Relaxed structures: Hf3TiN4

Biaxial strain was applied to Hf3TiN4 in the (010) plane. Positive strain is tensile. Indices refer to the conventional cell of the ordered crystal (C2/m). On the cubic axes of the simpler crystal in which Ti and Hf aren't told apart, (010) is of the type {110}. The atoms and the rest of the lattice relaxed, so that the only stress is the imposed one.

Hf3TiN4 (C2/m), relaxed in PBE:
{"group": "C2/m", "cell": {"a": 10.497, "b": 3.176, "c": 5.506, "beta": 99.98}, "sites": [["Hf", "2c", 0, 0, 0.5], ["Hf", "4i", 0.247, 0, 0.2435], ["N", "4i", 0.1222, 0, 0.8758], ["N", "4i", 0.1247, 0.5, 0.3733], ["Ti", "2b", 0, 0.5, 0]]}

Hf3TiN4 (C2/m), -1.5% biaxial strain in the (010) plane, relaxed in PBE:
{"group": "C2/m", "cell": {"a": 10.339, "b": 3.209, "c": 5.423, "beta": 99.98}, "sites": [["Hf", "2c", 0, 0, 0.5], ["Hf", "4i", 0.2479, 0, 0.2448], ["N", "4i", 0.1222, 0, 0.8766], ["N", "4i", 0.1241, 0.5, 0.3714], ["Ti", "2b", 0, 0.5, 0]]}

Hf3TiN4 (C2/m), -0.75% biaxial strain in the (010) plane, relaxed in PBE:
{"group": "C2/m", "cell": {"a": 10.418, "b": 3.192, "c": 5.464, "beta": 99.98}, "sites": [["Hf", "2c", 0, 0, 0.5], ["Hf", "4i", 0.2475, 0, 0.2442], ["N", "4i", 0.1222, 0, 0.8762], ["N", "4i", 0.1244, 0.5, 0.3724], ["Ti", "2b", 0, 0.5, 0]]}

Hf3TiN4 (C2/m), +0.75% biaxial strain in the (010) plane, relaxed in PBE:
{"group": "C2/m", "cell": {"a": 10.576, "b": 3.16, "c": 5.547, "beta": 99.98}, "sites": [["Hf", "2c", 0, 0, 0.5], ["Hf", "4i", 0.2465, 0, 0.2428], ["N", "4i", 0.1222, 0, 0.8754], ["N", "4i", 0.1249, 0.5, 0.3742], ["Ti", "2b", 0, 0.5, 0]]}

Hf3TiN4 (C2/m), +1.5% biaxial strain in the (010) plane, relaxed in PBE:
{"group": "C2/m", "cell": {"a": 10.654, "b": 3.145, "c": 5.588, "beta": 99.98}, "sites": [["Hf", "2c", 0, 0, 0.5], ["Hf", "4i", 0.2461, 0, 0.2421], ["N", "4i", 0.1222, 0, 0.8751], ["N", "4i", 0.1252, 0.5, 0.3751], ["Ti", "2b", 0, 0.5, 0]]}

Hf3TiN4 (C2/m), +1.5% biaxial strain in the (010) plane, other dimensions held, relaxed in PBE:
{"group": "C2/m", "cell": {"a": 10.654, "b": 3.176, "c": 5.588, "beta": 99.98}, "sites": [["Hf", "2c", 0, 0, 0.5], ["Hf", "4i", 0.246, 0, 0.2423], ["N", "4i", 0.1227, 0, 0.8749], ["N", "4i", 0.1251, 0.5, 0.375], ["Ti", "2b", 0, 0.5, 0]]}
